YVSe2Te2 (P-6m2)

This crystal was derived from ScVSe2Te2 (P-6m2; itself made from MoSe2 by substitution) by replacing Sc by Y.

Structure relaxed by PBE+D3(BJ) in a DFT program.

Computing times, on virtual CPUs of a shared Intel Xeon (Granite Rapids) server
Method | k-points | One run
PBE+D3(BJ) | 13×13×4 | 2 min on 4 CPUs
One run is the wall time to compute the 6-atom cell from scratch, at fixed geometry with those k-points, plus any analysis of its bands, orbitals and charges, which differs between methods.

A machine-learned potential finds that this structure, once disturbed, distorts and gains at least 68 meV per atom. The density of states is a broadened average over interpolated bands, and can be 20% or more from the value at the Fermi level itself. Bulk YVSe2Te2 was computed with parallel spins. At its relaxed geometry under PBE+D3(BJ), the lower of two antiparallel starts ends about 20 meV per magnetic atom lower, so the moment, gap and stability given are not the ground state's.

The crystal is hexagonal, P-6m2 (No. 187), with a = 3.860 Å, c = 11.775 Å. Its sites are Y 1c (1/3, 2/3, 0); V 1f (2/3, 1/3, 1/2); Se 2i (2/3, 1/3, 0.1470); Te 2h (1/3, 2/3, 0.3656).

Formation energy (eV/atom): PBE+D3(BJ) gives −0.712
Spin moment per atom (μB): PBE+D3(BJ) gives 0.28
Volume per atom (Å³): PBE+D3(BJ) gives 25.32
Density of states at E_F (states/eV per atom): PBE+D3(BJ) gives 0.71

It has no band gap in PBE+D3(BJ), and the states at the Fermi level are mainly V d and Se p.